Relaxed structures: Au2Ag2In

One point defect at a time was put into Au2Ag2In: Ag vacancy (next to 9 Ag and 3 In); Au-on-Ag antisite (next to 9 Ag and 3 Au); Au vacancy (next to 9 Au and 3 In). The perfect cell has 35 atoms. Its lattice was held, and the atoms relaxed.

Au2Ag2In (R3m), relaxed in r2SCAN:
{"group": "R3m", "cell": {"a": 3.014, "c": 35.362}, "sites": [["Ag", "3a", 0, 0, 0.4028], ["Ag", "3a", 0, 0, 0.8008], ["Au", "3a", 0, 0, 0.1987], ["Au", "3a", 0, 0, 0.5983], ["In", "3a", 0, 0, 0.9994]]}

Au2Ag2In (R3m), relaxed in PBEsol:
{"group": "R3m", "cell": {"a": 2.975, "c": 35.054}, "sites": [["Ag", "3a", 0, 0, 0.4027], ["Ag", "3a", 0, 0, 0.8006], ["Au", "3a", 0, 0, 0.1986], ["Au", "3a", 0, 0, 0.5982], ["In", "3a", 0, 0, 0.9999]]}

Au2Ag2In (R3m), relaxed in r2SCAN+D3(BJ)-ATM:
{"group": "R3m", "cell": {"a": 2.999, "c": 35.265}, "sites": [["Ag", "3a", 0, 0, 0.4028], ["Ag", "3a", 0, 0, 0.8007], ["Au", "3a", 0, 0, 0.1987], ["Au", "3a", 0, 0, 0.5983], ["In", "3a", 0, 0, 0.9996]]}

A neutral Ag vacancy (next to 9 Ag and 3 In) in Au2Ag2In (R3m), 35-atom cell, relaxed in r2SCAN:
{"group": "R3", "cell": {"a": 7.974, "c": 35.362}, "sites": [["Ag", "3a", 0, 0, 0.3422], ["Ag", "9b", 0.0458, 0.8082, 0.4067], ["Ag", "9b", 0.0483, 0.8091, 0.0089], ["Ag", "9b", 0.1426, 0.4297, 0.7402], ["Ag", "9b", 0.1455, 0.4319, 0.3433], ["Au", "3a", 0, 0, 0.5452], ["Au", "3a", 0, 0, 0.9443], ["Au", "9b", 0.0434, 0.8004, 0.211], ["Au", "9b", 0.0491, 0.8109, 0.6115], ["Au", "9b", 0.1418, 0.4301, 0.5444], ["Au", "9b", 0.1426, 0.4308, 0.9438], ["In", "3a", 0, 0, 0.1462], ["In", "9b", 0.0468, 0.8123, 0.8069], ["In", "9b", 0.1424, 0.4281, 0.1438]]}

A neutral Ag vacancy (next to 9 Ag and 3 In) in Au2Ag2In (R3m), 35-atom cell, relaxed in PBEsol:
{"group": "R3", "cell": {"a": 7.872, "c": 35.054}, "sites": [["Ag", "3a", 0, 0, 0.6577], ["Ag", "9b", 0.046, 0.2371, 0.9264], ["Ag", "9b", 0.0466, 0.2344, 0.3232], ["Ag", "9b", 0.142, 0.713, 0.2598], ["Ag", "9b", 0.1427, 0.7152, 0.6576], ["Au", "3a", 0, 0, 0.0556], ["Au", "3a", 0, 0, 0.4547], ["Au", "9b", 0.0453, 0.2366, 0.7226], ["Au", "9b", 0.0461, 0.237, 0.1221], ["Au", "9b", 0.1364, 0.7108, 0.4556], ["Au", "9b", 0.1433, 0.7149, 0.055], ["In", "3a", 0, 0, 0.8551], ["In", "9b", 0.0476, 0.2384, 0.5233], ["In", "9b", 0.1458, 0.7136, 0.86]]}

A neutral Ag vacancy (next to 9 Ag and 3 In) in Au2Ag2In (R3m), 35-atom cell, relaxed in r2SCAN+D3(BJ)-ATM:
{"group": "R3", "cell": {"a": 7.934, "c": 35.265}, "sites": [["Ag", "3a", 0, 0, 0.7709], ["Ag", "9b", 0.0465, 0.8082, 0.8353], ["Ag", "9b", 0.0486, 0.8094, 0.4376], ["Ag", "9b", 0.1424, 0.4289, 0.1688], ["Ag", "9b", 0.1459, 0.4326, 0.7721], ["Au", "3a", 0, 0, 0.3729], ["Au", "3a", 0, 0, 0.9737], ["Au", "9b", 0.0435, 0.8014, 0.6395], ["Au", "9b", 0.0488, 0.8105, 0.0402], ["Au", "9b", 0.142, 0.4297, 0.9729], ["Au", "9b", 0.1422, 0.4306, 0.3725], ["In", "3a", 0, 0, 0.5741], ["In", "9b", 0.0469, 0.8125, 0.2354], ["In", "9b", 0.1425, 0.4282, 0.5722]]}

A neutral Au-on-Ag antisite (next to 9 Ag and 3 Au) in Au2Ag2In (R3m), 35-atom cell, relaxed in r2SCAN:
{"group": "R3", "cell": {"a": 7.974, "c": 35.362}, "sites": [["Ag", "3a", 0, 0, 0.8829], ["Ag", "9b", 0.0475, 0.8095, 0.5495], ["Ag", "9b", 0.0477, 0.8103, 0.1516], ["Ag", "9b", 0.1438, 0.4289, 0.485], ["Ag", "9b", 0.1448, 0.4287, 0.883], ["Au", "3a", 0, 0, 0.0869], ["Au", "3a", 0, 0, 0.4852], ["Au", "3a", 0, 0, 0.687], ["Au", "9b", 0.0477, 0.8083, 0.3542], ["Au", "9b", 0.0502, 0.8123, 0.7535], ["Au", "9b", 0.1409, 0.4288, 0.6875], ["Au", "9b", 0.143, 0.4287, 0.0869], ["In", "3a", 0, 0, 0.2869], ["In", "9b", 0.0468, 0.809, 0.953], ["In", "9b", 0.1427, 0.4282, 0.2861]]}

A neutral Au-on-Ag antisite (next to 9 Ag and 3 Au) in Au2Ag2In (R3m), 35-atom cell, relaxed in PBEsol:
{"group": "R3", "cell": {"a": 7.872, "c": 35.054}, "sites": [["Ag", "3a", 0, 0, 0.1169], ["Ag", "9b", 0.048, 0.2378, 0.1816], ["Ag", "9b", 0.0489, 0.2379, 0.7835], ["Ag", "9b", 0.1429, 0.7143, 0.117], ["Ag", "9b", 0.1434, 0.7144, 0.5149], ["Au", "3a", 0, 0, 0.3127], ["Au", "3a", 0, 0, 0.5148], ["Au", "3a", 0, 0, 0.913], ["Au", "9b", 0.0464, 0.238, 0.9791], ["Au", "9b", 0.0476, 0.2382, 0.5796], ["Au", "9b", 0.1421, 0.7143, 0.3124], ["Au", "9b", 0.1446, 0.7159, 0.913], ["In", "3a", 0, 0, 0.7137], ["In", "9b", 0.0477, 0.2384, 0.3809], ["In", "9b", 0.1425, 0.7136, 0.7142]]}

A neutral Au-on-Ag antisite (next to 9 Ag and 3 Au) in Au2Ag2In (R3m), 35-atom cell, relaxed in r2SCAN+D3(BJ)-ATM:
{"group": "R3", "cell": {"a": 7.934, "c": 35.265}, "sites": [["Ag", "3a", 0, 0, 0.7402], ["Ag", "9b", 0.0476, 0.8094, 0.4067], ["Ag", "9b", 0.0476, 0.8102, 0.0088], ["Ag", "9b", 0.1437, 0.429, 0.3422], ["Ag", "9b", 0.1446, 0.4287, 0.7402], ["Au", "3a", 0, 0, 0.3424], ["Au", "3a", 0, 0, 0.5441], ["Au", "3a", 0, 0, 0.9441], ["Au", "9b", 0.0477, 0.8086, 0.2113], ["Au", "9b", 0.0498, 0.8119, 0.6108], ["Au", "9b", 0.1412, 0.4287, 0.5445], ["Au", "9b", 0.1429, 0.4285, 0.9441], ["In", "3a", 0, 0, 0.1438], ["In", "9b", 0.0468, 0.8091, 0.8099], ["In", "9b", 0.1427, 0.4282, 0.1431]]}

A neutral Au vacancy (next to 9 Au and 3 In) in Au2Ag2In (R3m), 35-atom cell, relaxed in r2SCAN:
{"group": "R3", "cell": {"a": 7.974, "c": 35.362}, "sites": [["Ag", "3a", 0, 0, 0.3418], ["Ag", "3a", 0, 0, 0.7398], ["Ag", "9b", 0.0466, 0.8102, 0.0084], ["Ag", "9b", 0.0469, 0.8082, 0.4066], ["Ag", "9b", 0.1392, 0.4265, 0.7405], ["Ag", "9b", 0.1424, 0.4286, 0.3415], ["Au", "3a", 0, 0, 0.9431], ["Au", "9b", 0.0453, 0.8152, 0.6094], ["Au", "9b", 0.0502, 0.8052, 0.2111], ["Au", "9b", 0.1375, 0.4205, 0.5449], ["Au", "9b", 0.1437, 0.4284, 0.9435], ["In", "3a", 0, 0, 0.1431], ["In", "9b", 0.0473, 0.8093, 0.8109], ["In", "9b", 0.1456, 0.4317, 0.1457]]}

A neutral Au vacancy (next to 9 Au and 3 In) in Au2Ag2In (R3m), 35-atom cell, relaxed in PBEsol:
{"group": "R3", "cell": {"a": 7.872, "c": 35.054}, "sites": [["Ag", "3a", 0, 0, 0.2602], ["Ag", "3a", 0, 0, 0.658], ["Ag", "9b", 0.0458, 0.2399, 0.9261], ["Ag", "9b", 0.0474, 0.2381, 0.3251], ["Ag", "9b", 0.1422, 0.7137, 0.2598], ["Ag", "9b", 0.1429, 0.713, 0.6581], ["Au", "3a", 0, 0, 0.0566], ["Au", "9b", 0.0485, 0.2386, 0.7229], ["Au", "9b", 0.0495, 0.2436, 0.1218], ["Au", "9b", 0.1393, 0.7152, 0.4554], ["Au", "9b", 0.1477, 0.7125, 0.0572], ["In", "3a", 0, 0, 0.8575], ["In", "9b", 0.0473, 0.2347, 0.521], ["In", "9b", 0.1429, 0.7144, 0.8567]]}

A neutral Au vacancy (next to 9 Au and 3 In) in Au2Ag2In (R3m), 35-atom cell, relaxed in r2SCAN+D3(BJ)-ATM:
{"group": "R3", "cell": {"a": 7.934, "c": 35.265}, "sites": [["Ag", "3a", 0, 0, 0.1684], ["Ag", "3a", 0, 0, 0.7705], ["Ag", "9b", 0.0463, 0.8099, 0.4371], ["Ag", "9b", 0.047, 0.8083, 0.8353], ["Ag", "9b", 0.1392, 0.4267, 0.1691], ["Ag", "9b", 0.1423, 0.4284, 0.7702], ["Au", "3a", 0, 0, 0.3717], ["Au", "9b", 0.0455, 0.8152, 0.038], ["Au", "9b", 0.0505, 0.8052, 0.6396], ["Au", "9b", 0.1376, 0.4205, 0.9734], ["Au", "9b", 0.1441, 0.4283, 0.3722], ["In", "3a", 0, 0, 0.5716], ["In", "9b", 0.0475, 0.8094, 0.2392], ["In", "9b", 0.1457, 0.4319, 0.5742]]}
